Relaxed structures: PdRhSe3

One point defect at a time was put into PdRhSe3: Rh vacancy; He interstitial. The perfect cell has 30 atoms. Its lattice was held, and the atoms relaxed.

PdRhSe3 (R-3), relaxed in PBEsol:
{"group": "R-3", "cell": {"a": 6.362, "c": 16.451}, "sites": [["Pd", "6c", 0, 0, 0.1482], ["Rh", "6c", 0, 0, 0.3488], ["Se", "18f", 0.0064, 0.3042, 0.2517]]}

PdRhSe3 (R-3), relaxed in r2SCAN+D3(BJ)-ATM:
{"group": "R-3", "cell": {"a": 6.374, "c": 16.68}, "sites": [["Pd", "6c", 0, 0, 0.1498], ["Rh", "6c", 0, 0, 0.3476], ["Se", "18f", 0.006, 0.3059, 0.2519]]}

A neutral Rh vacancy in PdRhSe3 (R-3), 30-atom cell, relaxed in r2SCAN:
29
Lattice="3.1955 -5.5347 0 3.1955 5.5347 0 0 0 16.7758" pbc="T T T"
Rh 3.195 -1.845 0.192
Se 2.271 0.155 1.348
Se 5.121 1.89 1.348
Se 2.194 3.49 1.348
Pd 0 0 2.528
Pd 3.195 1.845 3.084
Se 4.134 -3.852 4.265
Se 0.988 -1.654 4.265
Se 4.464 -0.029 4.265
Rh 3.195 -1.845 5.415
Rh 0 0 5.9
Se 2.268 -3.539 7.024
Se 5.126 -1.801 7.024
Se 2.192 -0.195 7.024
Pd 3.195 1.845 8.219
Pd 3.195 -1.845 8.739
Se 4.238 0.209 9.84
Se 1.258 1.76 9.84
Se 4.091 3.565 9.84
Rh 3.195 1.845 11.478
Se 2.299 -3.778 12.442
Se 5.318 -1.655 12.442
Se 1.969 -0.101 12.442
Pd 3.195 -1.845 13.751
Pd 0 0 14.064
Se 4.187 -3.551 15.363
Se 1.222 -1.85 15.363
Se 4.178 -0.134 15.363
Rh 3.195 1.845 16.499

A neutral Rh vacancy in PdRhSe3 (R-3), 30-atom cell, relaxed in PBEsol:
29
Lattice="3.1809 -5.5095 0 3.1809 5.5095 0 0 0 16.4509" pbc="T T T"
Rh 3.181 -1.836 0.183
Se 2.269 0.161 1.321
Se 5.088 1.884 1.321
Se 2.186 3.464 1.321
Pd 0 0 2.453
Pd 3.181 1.836 3.057
Se 4.106 -3.844 4.192
Se 0.98 -1.634 4.192
Se 4.457 -0.032 4.192
Rh 3.181 -1.836 5.314
Rh 0 0 5.83
Se 2.254 -3.517 6.918
Se 5.099 -1.799 6.918
Se 2.189 -0.194 6.918
Pd 3.181 1.836 8.077
Pd 3.181 -1.836 8.614
Se 4.263 0.187 9.679
Se 1.212 1.724 9.679
Se 4.068 3.598 9.679
Rh 3.181 1.836 11.249
Se 2.299 -3.766 12.151
Se 5.293 -1.636 12.151
Se 1.951 -0.108 12.151
Pd 3.181 -1.836 13.438
Pd 0 0 13.774
Se 4.167 -3.532 15.043
Se 1.22 -1.843 15.043
Se 4.156 -0.135 15.043
Rh 3.181 1.836 16.149

A neutral Rh vacancy in PdRhSe3 (R-3), 30-atom cell, relaxed in r2SCAN+D3(BJ)-ATM:
29
Lattice="3.187 -5.5201 0 3.187 5.5201 0 0 0 16.6802" pbc="T T T"
Rh 3.187 -1.84 0.189
Se 2.265 0.152 1.342
Se 5.11 1.885 1.342
Se 2.186 3.483 1.342
Pd 0 0 2.51
Pd 3.187 1.84 3.072
Se 4.124 -3.84 4.242
Se 0.987 -1.651 4.242
Se 4.451 -0.029 4.242
Rh 3.187 -1.84 5.386
Rh 0 0 5.873
Se 2.258 -3.53 6.991
Se 5.115 -1.799 6.991
Se 2.188 -0.191 6.991
Pd 3.187 1.84 8.176
Pd 3.187 -1.84 8.699
Se 4.241 0.203 9.791
Se 1.242 1.745 9.791
Se 4.077 3.572 9.791
Rh 3.187 1.84 11.413
Se 2.296 -3.768 12.359
Se 5.302 -1.648 12.359
Se 1.963 -0.105 12.359
Pd 3.187 -1.84 13.664
Pd 0 0 13.977
Se 4.177 -3.546 15.27
Se 1.215 -1.844 15.27
Se 4.169 -0.13 15.27
Rh 3.187 1.84 16.401

A neutral He interstitial in PdRhSe3 (R-3), 30-atom cell, relaxed in r2SCAN:
{"group": "P-3", "cell": {"a": 6.391, "c": 16.776}, "sites": [["He", "1b", 0, 0, 0.5], ["Pd", "2c", 0, 0, 0.3455], ["Pd", "2d", "1/3", "2/3", 0.686], ["Pd", "2d", "1/3", "2/3", 0.9831], ["Rh", "2c", 0, 0, 0.1507], ["Rh", "2d", "1/3", "2/3", 0.1794], ["Rh", "2d", "1/3", "2/3", 0.4865], ["Se", "6g", 0.0049, 0.6997, 0.2458], ["Se", "6g", 0.0269, 0.6548, 0.5842], ["Se", "6g", 0.034, 0.3612, 0.0845]]}

A neutral He interstitial in PdRhSe3 (R-3), 30-atom cell, relaxed in PBEsol:
{"group": "P-3", "cell": {"a": 6.362, "c": 16.451}, "sites": [["He", "1b", 0, 0, 0.5], ["Pd", "2c", 0, 0, 0.3462], ["Pd", "2d", "1/3", "2/3", 0.6881], ["Pd", "2d", "1/3", "2/3", 0.9812], ["Rh", "2c", 0, 0, 0.1491], ["Rh", "2d", "1/3", "2/3", 0.1803], ["Rh", "2d", "1/3", "2/3", 0.4852], ["Se", "6g", 0.005, 0.7008, 0.2455], ["Se", "6g", 0.0281, 0.6546, 0.5847], ["Se", "6g", 0.0355, 0.3624, 0.084]]}

A neutral He interstitial in PdRhSe3 (R-3), 30-atom cell, relaxed in r2SCAN+D3(BJ)-ATM:
{"group": "P-3", "cell": {"a": 6.374, "c": 16.68}, "sites": [["He", "1b", 0, 0, 0.5], ["Pd", "2c", 0, 0, 0.3457], ["Pd", "2d", "1/3", "2/3", 0.6863], ["Pd", "2d", "1/3", "2/3", 0.9828], ["Rh", "2c", 0, 0, 0.1505], ["Rh", "2d", "1/3", "2/3", 0.1795], ["Rh", "2d", "1/3", "2/3", 0.4864], ["Se", "6g", 0.0049, 0.6993, 0.2458], ["Se", "6g", 0.0264, 0.6548, 0.5844], ["Se", "6g", 0.0336, 0.3608, 0.0843]]}
